Crystal record: MgPbSi2Sb4 (I-4)

This crystal was built from MgCdSi2As4 (I-4) by replacing As by Sb, then replacing Cd by Pb.

How was it computed?
PBEsol: plane-wave DFT (our DFT code), gave the structure
TASK: meta-GGA DFT (VASP), at the PBEsol geometry
r2SCAN: meta-GGA DFT (GPAW), relaxed for itself
AM05: plane-wave DFT (VASP), relaxed for itself

Computing times, on virtual CPUs of a shared AMD EPYC server
Method | k-points | One run
PBEsol (our DFT code) | 9×9×9 | 2.2 min on 1 CPU
AM05 (VASP) | 9×9×9 | not given
TASK (VASP) | 9×9×9 | not given
r2SCAN (GPAW) | 9×9×9 | not given
HSE12s (our DFT code) | 5×5×5 | 72 s on 4 CPUs
HSE06 (our DFT code) | 9×9×9 | 1.7 min on 16 CPUs
One run is the wall time to compute the 8-atom cell from scratch, at fixed geometry with those k-points, plus any analysis of its bands, orbitals and charges, which differs between methods.

The cell's proportions changed by 34% as it relaxed. A machine-learned potential finds that this structure, once disturbed, distorts and gains at least 25 meV per atom. TASK is a meta-GGA for band gaps, whose exchange depends strongly on the kinetic energy density, with LDA correlation. The density of states is a broadened average over interpolated bands, and can be 20% or more from the value at the Fermi level itself.

Where are the atoms?
data_MgPbSi2Sb4
_symmetry_space_group_name_H-M 'I-4'
_symmetry_Int_Tables_number 82
_cell_length_a 6.996
_cell_length_b 6.996
_cell_length_c 9.793
_cell_angle_alpha 90
_cell_angle_beta 90
_cell_angle_gamma 90
loop_
_atom_site_label
_atom_site_fract_x
_atom_site_fract_y
_atom_site_fract_z
Mg1 0 0 0
Si1 0 0 0.5
Si2 0 0.5 0.25
Sb1 0.2031 0.2632 0.3863
Pb1 0.5 0 0.25

What does the calculation predict?
Property | PBEsol | TASK | r2SCAN | AM05
Formation energy (eV/atom) | 0.145 | n/a | 0.071 | 0.149
Volume per atom (Å³) | 29.95 | n/a | 31.74 | 31.38
Density of states at E_F (states/eV per atom) | 0.14 | 0.06 | 0.12 | 0.16

It has no band gap in PBEsol. It has none in HSE06 either. The machine-learned potential PET-MAD-S 1.6 has no result, as it relaxes the crystal to another structure.

What is known of its stability?
In PBEsol it is unstable against its elements.